Relaxed structures: NaLaS2

Films of NaLaS2 with (110) faces were cut to different thicknesses. Each has the bulk's composition, and bare surfaces. The in-plane lattice was held at the bulk's, and all atoms relaxed.

The (110) surface of NaLaS2 (I41/amd), 4.1 Å film, relaxed in PBEsol (VASP):
8
Lattice="7.2656 -0.0002 0 -2.7445 6.7273 0 0 0 15.0275" pbc="T T F"
S 4.965 1.608 6.516
S -0.444 5.12 6.516
La 0 0 6.752
Na 2.261 3.364 6.834
Na 3.633 0 8.194
La -1.372 3.364 8.275
S 0.928 1.756 8.512
S 3.593 4.971 8.512

The (110) surface of NaLaS2 (I41/amd), 6.1 Å film, relaxed in PBEsol (VASP):
12
Lattice="7.2656 -0.0002 0 -2.7445 6.7273 0 0 0 17.055" pbc="T T F"
S 5.065 1.555 6.518
S -0.544 5.172 6.518
Na 2.261 3.364 6.628
La 0 0 6.658
Na 3.633 0 8.528
S 1.071 1.722 8.528
La -1.372 3.364 8.528
S 3.45 5.006 8.528
Na 0 0 10.427
La 2.261 3.364 10.397
S 4.531 1.914 10.537
S -0.01 4.813 10.537

The (110) surface of NaLaS2 (I41/amd), 8.1 Å film, relaxed in PBEsol (VASP):
16
Lattice="7.2656 -0.0002 0 -2.7445 6.7273 0 0 0 19.0825" pbc="T T F"
S 5.03 1.558 6.494
S -0.509 5.169 6.494
La 0 0 6.728
Na 2.261 3.364 6.676
Na 3.633 0 8.356
La -1.372 3.364 8.379
S 1.034 1.765 8.521
S 3.487 4.962 8.521
S 4.667 1.765 10.562
S -0.146 4.962 10.562
Na 0 0 10.726
La 2.261 3.364 10.704
La 3.633 0 12.354
Na -1.372 3.364 12.407
S 1.397 1.558 12.588
S 3.124 5.169 12.588
